Relaxed structures: InAlSe2

Films of InAlSe2 with (100) faces were cut to different thicknesses. Each has the bulk's composition, and bare surfaces. Indices refer to the conventional cell of the ordered crystal (I4/mcm). The in-plane lattice was held at the bulk's, and all atoms relaxed.

InAlSe2 (I4/mcm), relaxed in SG4 (VASP):
{"group": "I4/mcm", "cell": {"a": 8.083, "c": 5.987}, "sites": [["Al", "4b", 0, 0.5, 0.25], ["In", "4c", 0, 0, 0], ["Se", "8h", 0.164, 0.336, 0.5]]}

The (100) surface of InAlSe2 (I4/mcm), 4.1 Å film, relaxed in r2SCAN (VASP):
8
Lattice="6.0383 0 0 0 8.2545 0 0 0 15.6475" pbc="T T F"
Se 3.019 1.367 6.559
Se 0 6.887 6.559
Al 1.51 0 7.824
Al 4.529 0 7.824
In 0 4.127 7.824
In 3.019 4.127 7.824
Se 0 1.367 9.088
Se 3.019 6.887 9.088

The (100) surface of InAlSe2 (I4/mcm), 4.1 Å film, relaxed in PBEsol (VASP):
8
Lattice="6.0176 0 0 0 8.1254 0 0 0 15.6475" pbc="T T F"
Se 3.009 1.359 6.535
Se 0 6.767 6.535
Al 1.504 0 7.824
Al 4.513 0 7.824
In 0 4.063 7.824
In 3.009 4.063 7.824
Se 0 1.359 9.112
Se 3.009 6.767 9.112

The (100) surface of InAlSe2 (I4/mcm), 4.1 Å film, relaxed in SG4 (VASP):
8
Lattice="5.9869 0 0 0 8.0832 0 0 0 15.6475" pbc="T T F"
Se 2.993 1.353 6.524
Se 0 6.73 6.524
Al 1.497 0 7.824
Al 4.49 0 7.824
In 0 4.042 7.824
In 2.993 4.042 7.824
Se 0 1.353 9.124
Se 2.993 6.73 9.124

The (100) surface of InAlSe2 (I4/mcm), 8.1 Å film, relaxed in r2SCAN (VASP):
16
Lattice="6.0383 0 0 0 8.2545 0 0 0 19.7113" pbc="T T F"
Se 3.019 1.273 6.579
Se 0 6.981 6.579
In 3.019 3.844 7.834
In 0 4.411 7.834
Al 1.51 0 7.916
Al 4.529 0 7.916
Se 0 1.324 9.228
Se 3.019 6.931 9.228
Se 3.019 2.803 10.483
Se 0 5.451 10.483
Al 1.51 4.127 11.795
Al 4.529 4.127 11.795
In 0 0.284 11.877
In 3.019 7.971 11.877
Se 0 2.854 13.133
Se 3.019 5.4 13.133

The (100) surface of InAlSe2 (I4/mcm), 8.1 Å film, relaxed in PBEsol (VASP):
16
Lattice="6.0176 0 0 0 8.1254 0 0 0 19.7113" pbc="T T F"
Se 3.009 1.26 6.58
Se 0 6.866 6.58
Al 1.504 0 7.943
Al 4.513 0 7.943
In 3.009 3.801 7.858
In 0 4.324 7.858
Se 0 1.356 9.253
Se 3.009 6.77 9.253
Se 3.009 2.707 10.458
Se 0 5.418 10.458
Al 1.504 4.063 11.768
Al 4.513 4.063 11.768
In 0 0.262 11.853
In 3.009 7.864 11.853
Se 0 2.803 13.132
Se 3.009 5.322 13.132

The (100) surface of InAlSe2 (I4/mcm), 8.1 Å film, relaxed in SG4 (VASP):
16
Lattice="5.9869 0 0 0 8.0832 0 0 0 19.7113" pbc="T T F"
Se 2.993 1.251 6.58
Se 0 6.832 6.58
In 2.993 3.781 7.865
In 0 4.302 7.865
Al 1.497 0 7.955
Al 4.49 0 7.955
Se 0 1.365 9.261
Se 2.993 6.718 9.261
Se 2.993 2.676 10.451
Se 0 5.407 10.451
In 0 0.261 11.847
Al 1.497 4.042 11.756
Al 4.49 4.042 11.756
In 2.993 7.822 11.847
Se 0 2.791 13.132
Se 2.993 5.292 13.132

The (100) surface of InAlSe2 (I4/mcm), 12.2 Å film, relaxed in r2SCAN (VASP):
24
Lattice="6.0383 0 0 0 8.2545 0 0 0 23.7752" pbc="T T F"
Se 3.019 1.313 6.523
Se 0 6.941 6.523
Al 1.51 0 7.833
Al 4.529 0 7.833
In 3.019 3.867 7.839
In 0 4.388 7.839
Se 0 1.321 9.137
Se 3.019 6.934 9.137
Se 3.019 2.824 10.567
Se 0 5.431 10.567
In 0 0 11.888
In 3.019 0 11.888
Al 1.51 4.127 11.888
Al 4.529 4.127 11.888
Se 0 2.824 13.208
Se 3.019 5.431 13.208
Se 3.019 1.321 14.639
Se 0 6.934 14.639
Al 1.51 0 15.942
Al 4.529 0 15.942
In 0 3.867 15.936
In 3.019 4.388 15.936
Se 0 1.313 17.253
Se 3.019 6.941 17.253

The (100) surface of InAlSe2 (I4/mcm), 12.2 Å film, relaxed in PBEsol (VASP):
24
Lattice="6.0176 0 0 0 8.1254 0 0 0 23.7752" pbc="T T F"
Se 3.009 1.306 6.574
Se 0 6.82 6.574
Al 1.504 0 7.9
Al 4.513 0 7.9
In 3.009 3.851 7.902
In 0 4.275 7.902
Se 0 1.349 9.21
Se 3.009 6.776 9.21
Se 3.009 2.741 10.561
Se 0 5.384 10.561
In 0 0 11.888
In 3.009 0 11.888
Al 1.504 4.063 11.888
Al 4.513 4.063 11.888
Se 0 2.741 13.215
Se 3.009 5.384 13.215
Se 3.009 1.349 14.565
Se 0 6.776 14.565
Al 1.504 0 15.875
Al 4.513 0 15.875
In 0 3.851 15.873
In 3.009 4.275 15.873
Se 0 1.306 17.201
Se 3.009 6.82 17.201

The (100) surface of InAlSe2 (I4/mcm), 12.2 Å film, relaxed in SG4 (VASP):
24
Lattice="5.9869 0 0 0 8.0832 0 0 0 23.7752" pbc="T T F"
Se 2.993 1.296 6.589
Se 0 6.787 6.589
Al 1.497 0 7.927
Al 4.49 0 7.927
In 2.993 3.834 7.917
In 0 4.249 7.917
Se 0 1.357 9.235
Se 2.993 6.726 9.235
Se 2.993 2.717 10.56
Se 0 5.367 10.56
In 0 0 11.888
In 2.993 0 11.888
Al 1.497 4.042 11.888
Al 4.49 4.042 11.888
Se 0 2.717 13.215
Se 2.993 5.367 13.215
Se 2.993 1.357 14.54
Se 0 6.726 14.54
Al 1.497 0 15.848
Al 4.49 0 15.848
In 0 3.834 15.858
In 2.993 4.249 15.858
Se 0 1.296 17.187
Se 2.993 6.787 17.187
